Relaxed structures: K3Na3Cu6As4

Biaxial strain was applied to K3Na3Cu6As4 in the (001) plane. Positive strain is tensile. Indices refer to the conventional cell of the ordered crystal (Cm). The atoms and the rest of the lattice relaxed, so that the only stress is the imposed one.

K3Na3Cu6As4 (Cm), -0.75% biaxial strain in the (001) plane, relaxed in PBEsol (VASP):
{"group": "Cm", "cell": {"a": 13.696, "b": 5.412, "c": 9.499, "beta": 102.68}, "sites": [["As", "2a", 0.1305, 0.5, 0.8802], ["As", "2a", 0.1311, 0, 0.3725], ["As", "2a", 0.3699, 0, 0.1266], ["As", "2a", 0.3735, 0.5, 0.6243], ["Cu", "2a", 0.0013, 0.5, 0.0036], ["Cu", "2a", 0.0019, 0, 0.4977], ["Cu", "4b", 0.0008, 0.2495, 0.25], ["Cu", "4b", 0.0019, 0.2521, 0.7515], ["K", "2a", 0.2487, 0, 0.7497], ["K", "2a", 0.3656, 0, 0.4542], ["K", "2a", 0.367, 0.5, 0.957], ["Na", "2a", 0.1322, 0.5, 0.5408], ["Na", "2a", 0.1337, 0, 0.0466], ["Na", "2a", 0.2393, 0.5, 0.2439]]}

K3Na3Cu6As4 (Cm), -1.5% biaxial strain in the (001) plane, relaxed in PBEsol (VASP):
{"group": "Cm", "cell": {"a": 13.592, "b": 5.371, "c": 9.571, "beta": 102.12}, "sites": [["As", "2a", 0.1304, 0.5, 0.8798], ["As", "2a", 0.1312, 0, 0.3712], ["As", "2a", 0.3684, 0, 0.1279], ["As", "2a", 0.3728, 0.5, 0.6254], ["Cu", "2a", 0.0011, 0.5, 0.0046], ["Cu", "2a", 0.0018, 0, 0.4978], ["Cu", "4b", 0.0001, 0.249, 0.2497], ["Cu", "4b", 0.0017, 0.2525, 0.7512], ["K", "2a", 0.2482, 0, 0.7498], ["K", "2a", 0.3659, 0, 0.4547], ["K", "2a", 0.3673, 0.5, 0.9565], ["Na", "2a", 0.1328, 0.5, 0.5397], ["Na", "2a", 0.1338, 0, 0.0472], ["Na", "2a", 0.2426, 0.5, 0.2436]]}

K3Na3Cu6As4 (Cm), -2.25% biaxial strain in the (001) plane, relaxed in PBEsol (VASP):
{"group": "Cm", "cell": {"a": 13.489, "b": 5.33, "c": 9.65, "beta": 101.5}, "sites": [["As", "2a", 0.1305, 0.5, 0.8795], ["As", "2a", 0.1315, 0, 0.3698], ["As", "2a", 0.3673, 0, 0.1293], ["As", "2a", 0.3725, 0.5, 0.6267], ["Cu", "2a", 0.001, 0.5, 0.0056], ["Cu", "2a", 0.0022, 0, 0.4983], ["Cu", "4b", 0.0017, 0.2528, 0.7511], ["Cu", "4b", 0.4997, 0.2513, 0.2494], ["K", "2a", 0.2482, 0, 0.7501], ["K", "2a", 0.3662, 0, 0.4549], ["K", "2a", 0.3676, 0.5, 0.9565], ["Na", "2a", 0.1336, 0.5, 0.5391], ["Na", "2a", 0.1339, 0, 0.0471], ["Na", "2a", 0.2426, 0.5, 0.2424]]}

K3Na3Cu6As4 (Cm), -2.25% biaxial strain in the (001) plane, other dimensions held, relaxed in PBEsol (VASP):
{"group": "Cm", "cell": {"a": 13.49, "b": 5.33, "c": 9.425, "beta": 102.91}, "sites": [["As", "2a", 0.1318, 0.5, 0.8818], ["As", "2a", 0.1328, 0, 0.3737], ["As", "2a", 0.3659, 0, 0.1253], ["As", "2a", 0.3696, 0.5, 0.6221], ["Cu", "2a", 0.0006, 0.5, 0.0041], ["Cu", "2a", 0.0015, 0, 0.4982], ["Cu", "4b", 0.0013, 0.2516, 0.7508], ["Cu", "4b", 0.5, 0.2504, 0.2499], ["K", "2a", 0.248, 0, 0.7497], ["K", "2a", 0.3668, 0, 0.4543], ["K", "2a", 0.3677, 0.5, 0.9553], ["Na", "2a", 0.1334, 0.5, 0.5403], ["Na", "2a", 0.134, 0, 0.0481], ["Na", "2a", 0.2455, 0.5, 0.2456]]}
